Trigonal Li2CdSnGe2 from first principles

The starting structure is that of LiInGe (F-43m), with In replaced by equal parts of Cd and Sn in one ordered arrangement.

VASP relaxed the cell in PBEsol, with PBE PAW potentials (Li_sv, Ge_d, Cd, Sn_d), a 520 eV cutoff, Gaussian smearing of 0.1 eV. A copy was also relaxed with the machine-learned potential PET-OMAD-S.

Computing times, on virtual CPUs of a shared server
Method | k-points | One run
PBEsol (VASP) | 11×11×11 | 3.7 min on 2 CPUs
PET-OMAD-S | n/a | under 1 s on 1 CPU
One run is the wall time to compute the 6-atom cell from scratch, at fixed geometry with those k-points, plus any analysis of its bands, orbitals and charges, which differs between methods.

The density of states is a broadened average over interpolated bands, and can be 20% or more from the value at the Fermi level itself.

data_Li2CdSnGe2
_symmetry_space_group_name_H-M 'R3m'
_symmetry_Int_Tables_number 160
_cell_length_a 4.451
_cell_length_b 4.451
_cell_length_c 21.802
_cell_angle_alpha 90
_cell_angle_beta 90
_cell_angle_gamma 120
loop_
_atom_site_label
_atom_site_fract_x
_atom_site_fract_y
_atom_site_fract_z
Li1 0 0 0.9936
Li2 0 0 0.5082
Ge1 0 0 0.8764
Ge2 0 0 0.3722
Cd1 0 0 0.245
Sn1 0 0 0.7547

Formation energy (eV/atom): PBEsol gives −0.204, PET-OMAD-S gives −0.205
Volume per atom (Å³): PBEsol gives 20.78, PET-OMAD-S gives 20.84
Bulk modulus (GPa): PET-OMAD-S gives 44
Density of states at E_F (states/eV per atom): PBEsol gives 0.17

It has no band gap in PBEsol.

At 0 K, PET-OMAD-S finds no imaginary vibration in a supercell of 24 atoms.